Relaxed structures: HfTaSe2Te2

In HfTaSe2Te2, one Se atom in 8 (next to 2 Hf and 1 Ta) was replaced by S or Br. All runs used one cell of 24 atoms, in which the atoms and the lattice relaxed.

HfTaSe2Te2 (Pm), relaxed in PBE+D3(BJ) (GPAW):
{"group": "Pm", "cell": {"a": 6.33, "b": 3.649, "c": 6.357, "beta": 90.01}, "sites": [["Hf", "1a", 0, 0, 0.9791], ["Se", "1a", 0.6588, 0, 0.7389], ["Se", "1b", 0.1749, 0.5, 0.7342], ["Ta", "1b", 0.5004, 0.5, 0.9877], ["Te", "1a", 0.336, 0, 0.2787], ["Te", "1b", 0.8299, 0.5, 0.2815]]}

S substituting for Se (next to 2 Hf and 1 Ta) in HfTaSe2Te2 (Pm), 1 in 8, relaxed in PBE+D3(BJ) (GPAW):
24
Lattice="-6.3473 0 6.3165 6.3476 0 6.317 0.0002 7.2834 6.3168" pbc="T T T"
Te 1.765 0.008 2.117
Ta -0.094 1.821 3.168
Te 1.788 1.821 5.238
Hf -0.148 0.026 6.335
Hf -0.148 3.616 6.335
S -1.527 1.821 7.436
Se 4.647 1.821 7.42
Se -1.702 5.454 7.42
Te -4.582 3.634 8.433
Te 1.781 3.648 8.439
Ta -0.076 1.821 9.457
Ta -0.08 5.455 9.471
Se -1.666 0.009 10.468
Se -1.666 3.633 10.468
Se 4.681 3.645 10.486
Se -1.666 7.28 10.486
Te 1.784 1.821 11.564
Te -4.572 5.452 11.561
Te 1.776 5.473 11.562
Hf -0.144 3.647 12.631
Hf 6.204 7.278 12.632
Se -1.702 5.471 13.736
Te 1.781 7.277 14.756
Ta -0.08 5.471 15.788

Br substituting for Se (next to 2 Hf and 1 Ta) in HfTaSe2Te2 (Pm), 1 in 8, relaxed in PBE+D3(BJ) (GPAW):
24
Lattice="-6.422 0 6.3301 6.4118 0 6.3199 -0.0051 7.3277 6.325" pbc="T T T"
Ta -0.113 1.832 3.125
Te 1.754 1.832 5.249
Hf -0.103 3.774 6.165
Hf 6.265 0.004 6.38
Br -1.601 1.832 7.423
Se 4.669 1.832 7.427
Se -1.712 5.454 7.419
Te 1.761 0.069 8.422
Te 1.761 3.595 8.422
Te -4.694 3.707 8.493
Te 1.723 7.285 8.488
Ta -0.09 5.258 9.463
Ta 0.006 1.832 9.756
Se 4.756 3.714 10.428
Se -1.661 7.278 10.433
Se -1.724 0.06 10.535
Se -1.724 3.604 10.535
Te 1.803 5.436 11.558
Te -4.614 5.556 11.563
Te 1.85 1.832 11.68
Hf -0.108 7.217 12.49
Hf -0.157 3.66 12.71
Se -1.717 5.537 13.744
Ta -0.095 5.733 15.788
